Relaxed structures: SnSi3

Hydrostatic pressure was applied to SnSi3. The atoms and the lattice relaxed at each pressure.

SnSi3 (P3m1), at 1.5 GPa, relaxed in r2SCAN (VASP):
{"group": "P3m1", "cell": {"a": 3.976, "c": 26.717}, "sites": [["Si", "1a", 0, 0, 0.123], ["Si", "1a", 0, 0, 0.5011], ["Si", "1a", 0, 0, 0.6434], ["Si", "1a", 0, 0, 0.732], ["Si", "1a", 0, 0, 0.8935], ["Si", "1a", 0, 0, 0.9812], ["Si", "1c", "2/3", "1/3", 0.0084], ["Si", "1c", "2/3", "1/3", 0.0969], ["Si", "1c", "2/3", "1/3", 0.3667], ["Si", "1c", "2/3", "1/3", 0.5277], ["Si", "1c", "2/3", "1/3", 0.6163], ["Si", "1c", "2/3", "1/3", 0.759], ["Sn", "1a", 0, 0, 0.2191], ["Sn", "1a", 0, 0, 0.4042], ["Sn", "1c", "2/3", "1/3", 0.2717], ["Sn", "1c", "2/3", "1/3", 0.8558]]}

SnSi3 (P3m1), at 1.5 GPa, relaxed in PBEsol (VASP):
{"group": "P3m1", "cell": {"a": 3.962, "c": 26.641}, "sites": [["Si", "1a", 0, 0, 0.1213], ["Si", "1a", 0, 0, 0.5024], ["Si", "1a", 0, 0, 0.6432], ["Si", "1a", 0, 0, 0.7319], ["Si", "1a", 0, 0, 0.8938], ["Si", "1a", 0, 0, 0.9816], ["Si", "1c", "2/3", "1/3", 0.0079], ["Si", "1c", "2/3", "1/3", 0.0964], ["Si", "1c", "2/3", "1/3", 0.3673], ["Si", "1c", "2/3", "1/3", 0.5282], ["Si", "1c", "2/3", "1/3", 0.6168], ["Si", "1c", "2/3", "1/3", 0.7585], ["Sn", "1a", 0, 0, 0.2176], ["Sn", "1a", 0, 0, 0.4054], ["Sn", "1c", "2/3", "1/3", 0.2723], ["Sn", "1c", "2/3", "1/3", 0.8552]]}

SnSi3 (P3m1), at 3 GPa, relaxed in r2SCAN (VASP):
{"group": "P3m1", "cell": {"a": 3.951, "c": 26.58}, "sites": [["Si", "1a", 0, 0, 0.1228], ["Si", "1a", 0, 0, 0.5013], ["Si", "1a", 0, 0, 0.6434], ["Si", "1a", 0, 0, 0.732], ["Si", "1a", 0, 0, 0.8936], ["Si", "1a", 0, 0, 0.9813], ["Si", "1c", "2/3", "1/3", 0.0083], ["Si", "1c", "2/3", "1/3", 0.0968], ["Si", "1c", "2/3", "1/3", 0.3667], ["Si", "1c", "2/3", "1/3", 0.5278], ["Si", "1c", "2/3", "1/3", 0.6164], ["Si", "1c", "2/3", "1/3", 0.7589], ["Sn", "1a", 0, 0, 0.2187], ["Sn", "1a", 0, 0, 0.4045], ["Sn", "1c", "2/3", "1/3", 0.2719], ["Sn", "1c", "2/3", "1/3", 0.8556]]}

SnSi3 (P3m1), at 3 GPa, relaxed in PBEsol (VASP):
{"group": "P3m1", "cell": {"a": 3.936, "c": 26.503}, "sites": [["Si", "1a", 0, 0, 0.1211], ["Si", "1a", 0, 0, 0.5026], ["Si", "1a", 0, 0, 0.6432], ["Si", "1a", 0, 0, 0.7319], ["Si", "1a", 0, 0, 0.8939], ["Si", "1a", 0, 0, 0.9817], ["Si", "1c", "2/3", "1/3", 0.0079], ["Si", "1c", "2/3", "1/3", 0.0964], ["Si", "1c", "2/3", "1/3", 0.3674], ["Si", "1c", "2/3", "1/3", 0.5283], ["Si", "1c", "2/3", "1/3", 0.6169], ["Si", "1c", "2/3", "1/3", 0.7583], ["Sn", "1a", 0, 0, 0.2173], ["Sn", "1a", 0, 0, 0.4058], ["Sn", "1c", "2/3", "1/3", 0.2725], ["Sn", "1c", "2/3", "1/3", 0.855]]}

SnSi3 (P3m1), at 6 GPa, relaxed in r2SCAN (VASP):
{"group": "P3m1", "cell": {"a": 3.906, "c": 26.335}, "sites": [["Si", "1a", 0, 0, 0.1222], ["Si", "1a", 0, 0, 0.5018], ["Si", "1a", 0, 0, 0.6433], ["Si", "1a", 0, 0, 0.732], ["Si", "1a", 0, 0, 0.8938], ["Si", "1a", 0, 0, 0.9815], ["Si", "1c", "2/3", "1/3", 0.0082], ["Si", "1c", "2/3", "1/3", 0.0967], ["Si", "1c", "2/3", "1/3", 0.3668], ["Si", "1c", "2/3", "1/3", 0.5279], ["Si", "1c", "2/3", "1/3", 0.6165], ["Si", "1c", "2/3", "1/3", 0.7587], ["Sn", "1a", 0, 0, 0.218], ["Sn", "1a", 0, 0, 0.4052], ["Sn", "1c", "2/3", "1/3", 0.2722], ["Sn", "1c", "2/3", "1/3", 0.8552]]}

SnSi3 (P3m1), at 6 GPa, relaxed in PBEsol (VASP):
{"group": "P3m1", "cell": {"a": 3.89, "c": 26.253}, "sites": [["Si", "1a", 0, 0, 0.1207], ["Si", "1a", 0, 0, 0.5029], ["Si", "1a", 0, 0, 0.6431], ["Si", "1a", 0, 0, 0.7318], ["Si", "1a", 0, 0, 0.8941], ["Si", "1a", 0, 0, 0.9819], ["Si", "1c", "2/3", "1/3", 0.0078], ["Si", "1c", "2/3", "1/3", 0.0963], ["Si", "1c", "2/3", "1/3", 0.3674], ["Si", "1c", "2/3", "1/3", 0.5284], ["Si", "1c", "2/3", "1/3", 0.617], ["Si", "1c", "2/3", "1/3", 0.7581], ["Sn", "1a", 0, 0, 0.2167], ["Sn", "1a", 0, 0, 0.4063], ["Sn", "1c", "2/3", "1/3", 0.2728], ["Sn", "1c", "2/3", "1/3", 0.8545]]}
